Crystal record: K4IBrCl2F4 (Amm2)

This crystal was derived from K2BrClF2 (I4mm) by replacing 50% of the Br by I in an ordered pattern.

Structure relaxed by HSE06 in our DFT code. Relaxed separately: r2SCAN (our DFT code) and the machine-learned potential SevenNet-0.

Computing times, on virtual CPUs of a shared AMD EPYC server
Method | k-points | One run
HSE06 (our DFT code) | 5×5×5 | 70 s on 6 CPUs
r2SCAN (our DFT code) | 5×5×5 | 1.8 min on 1 CPU
LAK (VASP) | 5×5×5 | not given
TASK (VASP) | 5×5×5 | not given
r2SCAN0 (our DFT code) | 3×3×3 | 94 s on 2 CPUs
SevenNet-0 | n/a | under 1 s on 1 CPU
One run is the wall time to compute the 12-atom cell from scratch, at fixed geometry with those k-points, plus any analysis of its bands, orbitals and charges, which differs between methods. Semilocal runs correct the energies, forces and stresses of r2SCAN0 (our DFT code) for a coarse k-mesh, and a single run's time leaves them out.

Spin-orbit coupling is left out of the properties listed below, though the crystal holds I. The formation energy's elemental references include the Br2 molecule and the I2 molecule.

Property | Method and value
Band gap (eV) | HSE06 gives 3.37, r2SCAN gives 2.25
Formation energy (eV/atom) | HSE06 gives −1.896, r2SCAN gives −2.028, SevenNet-0 gives −1.894
Volume per atom (Å³) | HSE06 gives 25.34, r2SCAN gives 24.03, SevenNet-0 gives 25.40
Bulk modulus (GPa) | SevenNet-0 gives 17

In HSE06 the gap is indirect. Local-orbital LDA in the program SIESTA disagrees on the volume per atom, giving 21.08 Å³. r2SCAN0 typically makes a semiconductor's gap 0.7 eV too wide. The hybrid r2SCAN0 in our DFT code disagrees on the band gap, giving 4.32 eV.

At 0 K, HSE06 finds no imaginary vibration at the zone centre, though local-orbital LDA in the program SIESTA finds almost no stiffness against one strain.

data_K4IBrCl2F4
_symmetry_space_group_name_H-M 'Amm2'
_symmetry_Int_Tables_number 38
_cell_length_a 5.411
_cell_length_b 5.415
_cell_length_c 20.753
_cell_angle_alpha 90
_cell_angle_beta 90
_cell_angle_gamma 90
loop_
_atom_site_label
_atom_site_fract_x
_atom_site_fract_y
_atom_site_fract_z
F1 0 0 0.4871
F2 0.5 0 0.0132
F3 0.5 0 0.3784
F4 0 0 0.8671
Cl1 0.5 0 0.2419
Cl2 0 0 0.7028
K1 0 0 0.99
K2 0.5 0 0.498
K3 0 0 0.3531
K4 0.5 0 0.8414
I1 0.5 0 0.1263
Br1 0 0 0.5975